Computed properties of ScRhGa (P-6m2)

This crystal was derived from ScPtGa (P-6m2) by replacing Pt by Rh.

How was it computed?
r2SCAN: meta-GGA DFT (our DFT code), gave the structure
HSE06: hybrid DFT (our DFT code), relaxed for itself

Computing times, on virtual CPUs of a shared AMD EPYC server
Method | k-points | One run
r2SCAN (our DFT code) | 10×10×12 | 31 s on 1 CPU
r2SCAN (VASP) | 10×10×12 | not given
mBEEF (VASP) | 10×10×12 | not given
LAK (VASP) | 10×10×12 | not given
HSE06 (our DFT code) | 8×8×10 | 48 s on 2 CPUs
HSEsol+SOC (our DFT code) | 8×8×10 | 2.1 min on 8 CPUs
One run is the wall time to compute the 3-atom cell from scratch, at fixed geometry with those k-points, plus any analysis of its bands, orbitals and charges, which differs between methods.

The plasma energy is the unscreened one, from the bands' slopes on the Fermi surface, which was sampled on a fine grid of its own, and not on the k-mesh. It is not the plasmon's energy, which is shifted by transitions between bands. Among metals that have been measured, Drude fits to optical data mostly come within 10% of such values for simple and noble metals. They are up to about 40% lower for transition metals and their compounds, and lower still for strongly correlated ones. The mean over directions is a root mean square, and can be far from the value in any one direction: here the values in the basal plane and along c differ by a factor of up to 1.9. The product ρλ of resistivity and mean free path follows from the Fermi surface alone, which was sampled on a fine grid of its own, and not on the k-mesh. It assumes one mean free path λ for all electrons, and gives neither ρ nor λ by itself. The smaller it is, the less resistivity a thin film's or wire's surfaces add. As a guide to real films it is rough: among metals that have been measured, fits to resistivity against thickness match it for some, and are larger for most, at times tenfold. The mean over directions is a harmonic one, and can be far from the value in any one direction: here the values in the basal plane and along c differ by a factor of up to 3.3. HSE06 tends to make a metal's bands too wide and its moments too large, so a GGA is often nearer to measurement.

Where are the atoms?
The crystal is hexagonal (P-6m2). Its primitive cell in fractional coordinates:
a, b, c = 4.331, 4.331, 3.081 Å; α, β, γ = 90°, 90°, 120°
Sc 0 0 0
Ga 0.6667 0.3333 0.5
Rh 0.3333 0.6667 0.5

What does the calculation predict?
Property | Method and value
Formation energy (eV/atom) | r2SCAN gives −0.862, HSE06 gives −0.963
Volume per atom (Å³) | r2SCAN gives 16.68, HSE06 gives 16.68
Drude plasma energy (mean over directions), in eV | r2SCAN gives 4.90
Resistivity times mean free path, ρλ (mean over directions), in 10⁻¹⁶ Ω m² | r2SCAN gives 11.6

It has no band gap in r2SCAN, and the states at the Fermi level are mainly Sc d and Rh d. It has none in HSE06 or HSEsol+SOC either.

What has been measured?
A sample of this composition has been made, with a cell that fits P63/mcm (Heletta et al., 2019).

What is known of its stability?
At 0 K, PBEsol in our DFT code finds an imaginary vibration in a supercell of 192 atoms, which may only come from too few k-points, though HSE06 finds no imaginary vibration at the zone centre.